Relaxed structures: GaCuO2

One point defect at a time was put into GaCuO2: O vacancy; Cu vacancy; H interstitial. The perfect cell has 32 atoms. Its lattice was held, and the atoms relaxed.

A neutral O vacancy in GaCuO2 (P63/mmc), 32-atom cell, relaxed in PBE:
{"group": "P3m1", "cell": {"a": 6.035, "c": 11.54}, "sites": [["Cu", "1a", 0, 0, 0.2834], ["Cu", "1c", "2/3", "1/3", 0.7485], ["Cu", "3d", 0.0059, 0.5029, 0.2487], ["Cu", "3d", 0.1637, 0.3273, 0.7487], ["Ga", "1b", "1/3", "2/3", 0.4998], ["Ga", "1b", "1/3", "2/3", 0.9973], ["Ga", "3d", 0.3303, 0.1652, 0.0025], ["Ga", "3d", 0.3308, 0.1654, 0.4948], ["O", "1a", 0, 0, 0.0956], ["O", "1c", "2/3", "1/3", 0.5843], ["O", "1c", "2/3", "1/3", 0.9121], ["O", "3d", 0.0018, 0.5009, 0.0879], ["O", "3d", 0.0033, 0.5017, 0.4097], ["O", "3d", 0.1646, 0.3292, 0.5854], ["O", "3d", 0.1658, 0.3316, 0.9113]]}

A neutral Cu vacancy in GaCuO2 (P63/mmc), 32-atom cell, spin-polarized, relaxed in PBE:
{"group": "P-6m2", "cell": {"a": 6.035, "c": 11.54}, "sites": [["Cu", "1c", "1/3", "2/3", 0], ["Cu", "3j", 0.3431, 0.1716, 0], ["Cu", "3k", 0.502, 0.004, 0.5], ["Ga", "2i", "2/3", "1/3", 0.249], ["Ga", "6n", 0.1637, 0.3275, 0.2529], ["O", "2g", 0, 0, 0.3332], ["O", "2h", "1/3", "2/3", 0.1628], ["O", "6n", 0.3386, 0.1693, 0.1598], ["O", "6n", 0.5008, 0.0016, 0.3395]]}

A neutral H interstitial in GaCuO2 (P63/mmc), 32-atom cell, relaxed in PBE:
{"group": "P-6m2", "cell": {"a": 6.035, "c": 11.54}, "sites": [["Cu", "1b", 0, 0, 0.5], ["Cu", "1c", "1/3", "2/3", 0], ["Cu", "3j", 0.3307, 0.1654, 0], ["Cu", "3k", 0.0047, 0.5023, 0.5], ["Ga", "2i", "2/3", "1/3", 0.2525], ["Ga", "6n", 0.1667, 0.3333, 0.2505], ["H", "1a", 0, 0, 0], ["O", "2g", 0, 0, 0.3381], ["O", "2h", "1/3", "2/3", 0.1611], ["O", "6n", 0.002, 0.501, 0.3387], ["O", "6n", 0.3373, 0.1687, 0.1635]]}
